Computed properties of CaLaTi4Ir6 (I4/mmm)

CaLaTi4Ir6 was derived from CaTi2Ir3 (P4/mmm) by replacing 50% of the Ca by La in an ordered pattern.

We optimised the atoms and lattice with plane-wave r2SCAN in our DFT code, keeping the symmetry. For comparison we relaxed it with the hybrid HSE06 (our DFT code), PBEsol (our DFT code) and the machine-learned potential PET-MAD-S 1.6.

Computing times, on virtual CPUs of a shared AMD EPYC server
Method | k-points | One run
r2SCAN (our DFT code) | 8×8×8 | 1.9 min on 1 CPU
PBEsol (our DFT code) | 8×8×8 | 74 s on 1 CPU
LAK (VASP) | 8×8×8 | not given
SCAN+rVV10 (VASP) | 8×8×8 | not given
HSE06 (our DFT code) | 8×8×8 | 61 s on 16 CPUs
PET-MAD-S 1.6 | n/a | under 1 s on 1 CPU
One run is the wall time to compute the 12-atom cell from scratch, at fixed geometry with those k-points, plus any analysis of its bands, orbitals and charges, which differs between methods.

HSE06 tends to make a metal's bands too wide and its moments too large, so a GGA is often nearer to measurement. The density of states is a broadened average over interpolated bands, and can be 20% or more from the value at the Fermi level itself.

The crystal is tetragonal, I4/mmm (No. 139), with a = 4.336 Å, c = 21.525 Å. Its sites are La 2a (0, 0, 0); Ca 2b (0, 0, 1/2); Ti 4e (0, 0, 0.1731), 4e (0, 0, 0.3282); Ir 4d (0, 1/2, 1/4), 8g (0, 1/2, 0.1074).

Property | r2SCAN | HSE06 | PBEsol | PET-MAD-S 1.6
Formation energy (eV/atom) | −0.836 | −0.906 | −0.724 | −0.885
Volume per atom (Å³) | 16.86 | 16.73 | 16.44 | 17.07
Bulk modulus (GPa) | n/a | n/a | 174 | 152
Density of states within 0.4 eV of E_F (states/eV per atom) | 0.50 | 0.32 | 0.59 | n/a
Shear modulus (GPa) | n/a | n/a | 73 | 60
Debye temperature from elasticity (K) | n/a | n/a | 314 | 285

It has no band gap in r2SCAN. It has none in HSE06 either.

At 0 K, r2SCAN finds no imaginary vibration at the zone centre. Its r2SCAN energy of mixing from CaTi2Ir3 and LaTi2Ir3 in the P4/mmm structure is +5 meV/atom.